Relaxed structures: BaTiO3

In BaTiO3, one Ba atom in 6 was replaced by Sc, Y or Cs. All runs used one cell of 30 atoms, in which the atoms and the lattice relaxed.

BaTiO3 (P21/m), relaxed in r2SCAN+D3(BJ)-ATM:
{"group": "P2_1/m", "cell": {"a": 5.637, "b": 5.326, "c": 6.702, "beta": 109.05}, "sites": [["Ba", "2e", 0.0488, 0.25, 0.2532], ["O", "2e", 0.1781, 0.25, 0.6624], ["O", "4f", 0.316, 0.5022, 0.066], ["Ti", "2e", 0.419, 0.25, 0.9082]]}

Sc substituting for Ba in BaTiO3 (P21/m), 1 in 6, spin-polarized, relaxed in HSE06:
30
Lattice="5.6738 5.3712 -0.1007 2.2737 -5.3498 -6.247 -3.2276 5.2093 -5.987" pbc="T T T"
Ba 4.832 4.229 -10.799
O 2.045 0.443 -10.168
O 2.859 5.84 -9.894
O 5.159 3.417 -8.221
Ba 2.728 1.194 -7.778
Ba 2.403 6.766 -7.619
Ti -0.59 3.999 -7.162
O 0.78 2.581 -6.826
Ti 4.827 -1.364 -6.66
O 6.199 0.175 -6.649
Ti 5.184 3.899 -6.54
O 0.71 5.234 -6.535
O -1.744 5.365 -6.454
O -1.599 2.751 -6.165
O 0.98 -0.118 -6.106
O 4.095 5.409 -6.106
O 0.765 7.891 -5.876
Ti -0.21 1.414 -5.732
O 4.037 2.641 -5.711
O 6.533 2.761 -5.731
O 3.661 -2.71 -5.645
O 3.812 -0.03 -5.546
Ti -0.456 6.481 -5.5
Ti 5.354 1.179 -5.387
Sc 2.344 -1.319 -4.921
Ba 1.979 3.914 -4.615
O 0.222 1.875 -4.128
O 2.253 -1.288 -2.919
O 1.781 3.998 -2.025
Ba -0.145 1.833 -1.602

Sc substituting for Ba in BaTiO3 (P21/m), 1 in 6, spin-polarized, relaxed in PBEsol:
30
Lattice="5.6196 5.326 -0.0631 2.2576 -5.3541 -6.2082 -3.2335 5.1638 -5.9182" pbc="T T T"
Ba 4.754 4.131 -10.668
O 2.084 0.391 -10.052
O 2.814 5.688 -9.761
O 5.016 3.276 -8.133
Ba 2.723 1.201 -7.692
Ba 2.386 6.744 -7.548
Ti -0.617 3.957 -7.076
O 0.775 2.556 -6.753
O 6.154 0.088 -6.612
Ti 4.788 -1.369 -6.548
Ti 5.088 3.825 -6.456
O 0.7 5.205 -6.496
O -1.782 5.311 -6.358
O 0.954 -0.154 -6.089
O -1.61 2.713 -6.046
O 4.006 5.342 -6.017
O 0.732 7.881 -5.865
Ti -0.21 1.377 -5.666
O 6.465 2.685 -5.669
O 3.633 -2.712 -5.605
O 3.959 2.593 -5.579
O 3.736 -0.065 -5.506
Ti -0.461 6.419 -5.436
Ti 5.298 1.115 -5.312
Sc 2.279 -1.347 -4.882
Ba 1.936 3.9 -4.558
O 0.271 1.831 -4.058
O 2.157 -1.348 -2.891
O 1.779 3.979 -1.944
Ba -0.15 1.822 -1.565

Sc substituting for Ba in BaTiO3 (P21/m), 1 in 6, spin-polarized, relaxed in r2SCAN:
30
Lattice="5.6558 5.3416 -0.0598 2.2889 -5.392 -6.2712 -3.2388 5.1589 -5.9281" pbc="T T T"
Ba 4.862 4.156 -10.703
O 2.004 0.28 -10.134
O 2.832 5.667 -9.782
O 5.09 3.238 -8.164
Ba 2.765 1.184 -7.789
Ba 2.394 6.803 -7.582
Ti -0.592 3.953 -7.119
O 0.798 2.54 -6.809
Ti 4.846 -1.399 -6.595
O 6.221 0.079 -6.63
Ti 5.143 3.81 -6.49
O 0.71 5.208 -6.513
O -1.764 5.324 -6.435
O 0.979 -0.183 -6.148
O -1.576 2.719 -6.071
O 4.067 5.341 -6.07
O 0.746 7.862 -5.787
O 3.66 -2.756 -5.654
Ti -0.183 1.356 -5.717
O 6.51 2.675 -5.679
O 4.009 2.58 -5.615
O 3.779 -0.088 -5.547
Ti -0.478 6.413 -5.446
Ti 5.34 1.088 -5.338
Sc 2.313 -1.373 -4.923
Ba 1.981 3.889 -4.579
O 0.3 1.784 -4.103
O 2.183 -1.37 -2.925
O 1.825 3.999 -1.948
Ba -0.175 1.851 -1.593

Sc substituting for Ba in BaTiO3 (P21/m), 1 in 6, spin-polarized, relaxed in r2SCAN+D3(BJ)-ATM:
30
Lattice="5.629 5.3089 -0.0053 2.2769 -5.4213 -6.2582 -3.2477 5.0934 -5.8445" pbc="T T T"
Ba 4.82 4.071 -10.555
O 1.94 0.141 -10.043
O 2.749 5.519 -9.607
O 5.035 3.116 -8.061
Ba 2.76 1.138 -7.751
Ba 2.379 6.803 -7.476
Ti -0.607 3.895 -7.034
O 0.795 2.487 -6.759
Ti 4.826 -1.454 -6.534
O 6.191 0.029 -6.54
Ti 5.098 3.732 -6.4
O 0.691 5.161 -6.448
O -1.784 5.268 -6.374
O 0.969 -0.247 -6.146
O 4.036 5.269 -5.987
O -1.556 2.677 -5.945
Ti -0.168 1.295 -5.668
O 3.629 -2.804 -5.606
O 6.46 2.6 -5.574
O 0.735 7.786 -5.64
O 3.743 -0.14 -5.507
O 3.97 2.516 -5.505
Ti -0.502 6.335 -5.358
Ti 5.294 1.022 -5.25
Sc 2.282 -1.418 -4.886
Ba 1.967 3.843 -4.521
O 0.363 1.673 -4.058
O 2.112 -1.437 -2.897
O 1.837 3.973 -1.909
Ba -0.19 1.866 -1.58

Y substituting for Ba in BaTiO3 (P21/m), 1 in 6, spin-polarized, relaxed in HSE06:
30
Lattice="5.7055 5.3895 -0.0591 2.2267 -5.3553 -6.258 -3.3634 5.3027 -6.1418" pbc="T T T"
Ba 4.512 4.202 -10.941
O 2.309 0.768 -10.28
O 2.713 6.102 -10.132
O -1.244 4.002 -8.85
O 4.776 3.645 -8.324
Ba 2.634 1.291 -7.794
Ba 2.404 6.75 -7.73
Ti -0.731 4.041 -7.141
Ti 4.777 -1.351 -6.757
O 0.649 2.646 -6.837
O 6.169 0.164 -6.714
O 0.618 5.3 -6.655
Ti 5.054 3.98 -6.64
O -1.822 5.389 -6.328
O 0.824 -0.056 -6.231
O -1.733 2.76 -6.161
O 0.671 7.999 -6.225
O 6.475 2.784 -6.002
O 3.996 5.455 -6.049
O 3.983 2.695 -5.764
Ti -0.328 1.446 -5.747
O 3.731 -2.719 -5.631
O 3.796 0.033 -5.638
Ti -0.442 6.604 -5.607
Ti 5.324 1.244 -5.496
Y 2.244 -1.298 -4.888
Ba 1.906 4.006 -4.652
O 0.185 1.84 -4.145
O 1.699 3.967 -2.066
Ba 0.021 1.669 -1.599

Y substituting for Ba in BaTiO3 (P21/m), 1 in 6, spin-polarized, relaxed in PBEsol:
30
Lattice="5.6472 5.3353 -0.0388 2.2074 -5.3279 -6.1877 -3.3851 5.286 -6.0999" pbc="T T T"
Ba 4.344 4.029 -10.816
O 2.513 0.976 -10.203
O 2.714 6.009 -10.065
O -1.383 4.004 -8.751
O 4.537 3.591 -8.216
Ba 2.608 1.336 -7.687
Ba 2.39 6.657 -7.69
Ti -0.799 4.022 -7.044
O 0.608 2.641 -6.765
Ti 4.709 -1.331 -6.666
O 6.097 0.085 -6.716
O 0.588 5.266 -6.624
Ti 4.942 3.929 -6.542
O 0.584 7.999 -6.409
O 0.787 -0.059 -6.162
O -1.79 2.711 -6.075
O -1.859 5.333 -6.131
O 6.415 2.725 -5.997
O 3.893 5.393 -5.917
Ti -0.352 1.443 -5.661
O 3.708 -2.677 -5.583
O 3.726 0.006 -5.575
O 3.911 2.653 -5.618
Ti -0.428 6.596 -5.585
Ti 5.285 1.196 -5.442
Y 2.167 -1.305 -4.829
Ba 1.862 4.02 -4.601
O 0.192 1.873 -4.063
O 1.619 3.991 -2.007
Ba 0.07 1.575 -1.557

Y substituting for Ba in BaTiO3 (P21/m), 1 in 6, spin-polarized, relaxed in r2SCAN:
30
Lattice="5.6856 5.3657 -0.0513 2.2359 -5.3586 -6.2544 -3.3887 5.3095 -6.1453" pbc="T T T"
Ba 4.418 4.036 -10.92
O 2.567 0.995 -10.327
O 2.756 6.02 -10.17
O -1.361 4.019 -8.819
O 4.65 3.608 -8.29
Ba 2.64 1.33 -7.78
Ba 2.417 6.693 -7.782
Ti -0.781 4.04 -7.107
O 6.126 0.106 -6.793
O 0.618 2.645 -6.831
Ti 4.737 -1.338 -6.745
O 0.6 5.287 -6.68
Ti 5.012 3.947 -6.605
O 0.593 8.029 -6.469
O 0.809 -0.062 -6.208
O -1.841 5.358 -6.205
O -1.772 2.724 -6.139
O 6.468 2.74 -6.029
O 3.953 5.418 -5.994
Ti -0.339 1.443 -5.722
O 3.965 2.668 -5.694
O 3.752 -2.702 -5.625
O 3.767 0.007 -5.614
Ti -0.418 6.64 -5.64
Ti 5.326 1.194 -5.501
Y 2.209 -1.317 -4.864
Ba 1.899 4.04 -4.635
O 0.192 1.872 -4.119
O 1.596 4.022 -2.017
Ba 0.048 1.596 -1.584

Y substituting for Ba in BaTiO3 (P21/m), 1 in 6, spin-polarized, relaxed in r2SCAN+D3(BJ)-ATM:
30
Lattice="5.6642 5.3381 -0.0246 2.2431 -5.379 -6.2887 -3.3116 5.1851 -6.024" pbc="T T T"
Ba 4.654 4.189 -10.766
O 2.061 0.388 -10.202
O 2.676 5.835 -9.902
O -1.305 3.702 -8.722
O 4.833 3.276 -8.273
Ba 2.708 1.243 -7.855
Ba 2.403 6.855 -7.606
Ti -0.683 3.957 -7.055
O 0.738 2.572 -6.805
Ti 4.81 -1.397 -6.658
O 6.183 0.095 -6.647
Ti 5.031 3.837 -6.611
O 0.646 5.248 -6.599
O 0.864 -0.163 -6.383
O -1.834 5.335 -6.383
O 3.999 5.358 -6.08
O -1.596 2.727 -5.93
O 6.428 2.691 -5.859
O 0.717 7.916 -5.908
O 3.754 -0.021 -5.655
Ti -0.209 1.334 -5.745
O 3.944 2.619 -5.667
O 3.665 -2.732 -5.642
Ti -0.487 6.466 -5.497
Ti 5.287 1.15 -5.404
Y 2.192 -1.29 -4.855
Ba 1.94 3.92 -4.622
O 0.454 1.536 -4.14
O 1.832 3.928 -1.993
Ba -0.082 1.776 -1.62

Cs substituting for Ba in BaTiO3 (P21/m), 1 in 6, spin-polarized, relaxed in HSE06:
30
Lattice="5.7387 5.253 -0.0129 2.2725 -5.3078 -6.5125 -3.547 5.2818 -6.456" pbc="T T T"
Ba 4.223 3.925 -11.194
O 2.657 1.519 -10.717
O 4.008 3.796 -8.584
O -1.845 4.206 -8.361
Ba 2.389 1.442 -8.136
Ba 2.439 6.646 -8.101
Ti 4.92 -1.448 -7.314
Ti 4.88 3.895 -7.076
O 6.499 -0.241 -7.041
O 0.469 -0.006 -7.001
O 6.214 2.399 -7.04
O 0.483 2.707 -6.865
Ti -0.954 4.028 -6.892
O 0.52 5.4 -6.813
O 0.665 8.088 -6.786
O 4.003 0.032 -6.616
O 4.026 -2.741 -6.335
O 3.862 5.236 -6.153
O -1.904 2.608 -6.062
Ti 5.282 1.249 -5.926
Ti -0.474 1.316 -5.92
O 3.993 2.603 -5.883
Ti -0.391 6.649 -5.765
O -1.701 5.267 -5.652
Ba 1.983 3.92 -4.914
Cs 2.102 -1.3 -4.72
O 5.984 0.921 -4.35
O 0.239 1.388 -4.34
O 2.05 3.585 -2.41
Ba 0.34 1.314 -1.752

Cs substituting for Ba in BaTiO3 (P21/m), 1 in 6, spin-polarized, relaxed in PBEsol:
30
Lattice="5.663 5.2168 -0.0074 2.2545 -5.2912 -6.4709 -3.5085 5.2477 -6.3968" pbc="T T T"
Ba 4.131 3.881 -11.134
O 2.662 1.496 -10.639
O 3.907 3.807 -8.537
O -1.914 4.101 -8.302
Ba 2.406 1.399 -8.068
Ba 2.467 6.564 -8.041
Ti 4.861 -1.42 -7.242
O 6.186 2.421 -7.002
Ti 4.805 3.861 -7.026
O 6.38 -0.178 -6.928
O 0.499 -0.013 -6.946
O 0.491 2.679 -6.844
Ti -0.97 3.976 -6.847
O 0.522 5.339 -6.793
O 0.654 7.962 -6.79
O 3.905 0 -6.475
O 3.972 -2.733 -6.266
O 3.816 5.194 -6.062
O -1.882 2.576 -5.96
Ti 5.274 1.194 -5.898
Ti -0.426 1.298 -5.856
O 3.925 2.558 -5.894
Ti -0.386 6.601 -5.728
O -1.726 5.236 -5.638
Ba 1.947 3.853 -4.87
Cs 2.052 -1.327 -4.683
O 5.961 0.925 -4.295
O 0.348 1.399 -4.291
O 1.941 3.659 -2.374
Ba 0.329 1.292 -1.699

Cs substituting for Ba in BaTiO3 (P21/m), 1 in 6, spin-polarized, relaxed in r2SCAN:
30
Lattice="5.7134 5.2569 -0.0275 2.2765 -5.3091 -6.5356 -3.5043 5.2742 -6.4546" pbc="T T T"
Ba 4.224 3.915 -11.23
O 2.738 1.528 -10.78
O 3.956 3.841 -8.604
O -1.9 4.149 -8.35
Ba 2.44 1.392 -8.178
Ba 2.514 6.617 -8.143
Ti 4.881 -1.411 -7.327
O 6.22 2.42 -7.095
Ti 4.87 3.893 -7.1
O 6.446 -0.209 -7.031
O 0.508 -0.016 -7.028
O 0.507 2.699 -6.928
Ti -0.94 4.004 -6.905
O 0.532 5.401 -6.883
O 0.687 8.065 -6.871
O 3.963 0.01 -6.526
O 4.011 -2.759 -6.375
O 3.892 5.233 -6.124
Ti 5.317 1.227 -5.959
O -1.856 2.592 -6.027
Ti -0.406 1.307 -5.929
O 3.994 2.589 -5.929
Ti -0.363 6.633 -5.791
O -1.654 5.246 -5.629
Ba 1.981 3.901 -4.923
Cs 2.085 -1.349 -4.711
O 6.04 0.955 -4.37
O 0.377 1.413 -4.367
O 1.916 3.743 -2.393
Ba 0.305 1.302 -1.76

Cs substituting for Ba in BaTiO3 (P21/m), 1 in 6, spin-polarized, relaxed in r2SCAN+D3(BJ)-ATM:
30
Lattice="5.6894 5.2554 -0.0426 2.2637 -5.2851 -6.5064 -3.462 5.2614 -6.4268" pbc="T T T"
Ba 4.233 3.921 -11.184
O 2.771 1.537 -10.758
O 3.92 3.84 -8.566
O -1.904 4.128 -8.315
Ba 2.458 1.369 -8.167
Ba 2.535 6.613 -8.127
Ti 4.842 -1.376 -7.296
O 6.192 2.422 -7.088
Ti 4.856 3.895 -7.076
O 6.416 -0.188 -7.015
O 0.521 -0.018 -7.02
O 0.525 2.694 -6.929
Ti -0.919 3.995 -6.887
O 0.543 5.397 -6.897
O 0.703 8.06 -6.869
O 3.976 -2.747 -6.372
O 3.945 0.022 -6.443
O 3.898 5.238 -6.09
O -1.822 2.589 -5.989
Ti 5.308 1.241 -5.923
Ti -0.372 1.307 -5.912
O 3.997 2.604 -5.878
Ti -0.336 6.622 -5.789
O -1.613 5.232 -5.594
Ba 1.977 3.912 -4.909
Cs 2.075 -1.358 -4.678
O 0.435 1.422 -4.362
O 6.062 0.975 -4.35
O 1.857 3.828 -2.383
Ba 0.289 1.3 -1.772
